Relaxed structures: Fe3O4

In Fe3O4, every Fe atom was replaced by Co or Ni. Each began in the structure of Fe3O4, and the atoms and the lattice relaxed within its symmetry.

Ni3O4 (Fd-3m), relaxed in PBE (VASP):
{"group": "Fd-3m", "origin": 2, "cell": {"a": 8.135}, "sites": [["Ni", "8b", 0.125, 0.125, 0.625], ["Ni", "16c", 0, 0, 0], ["O", "32e", 0.0104, 0.0104, 0.2396]]}
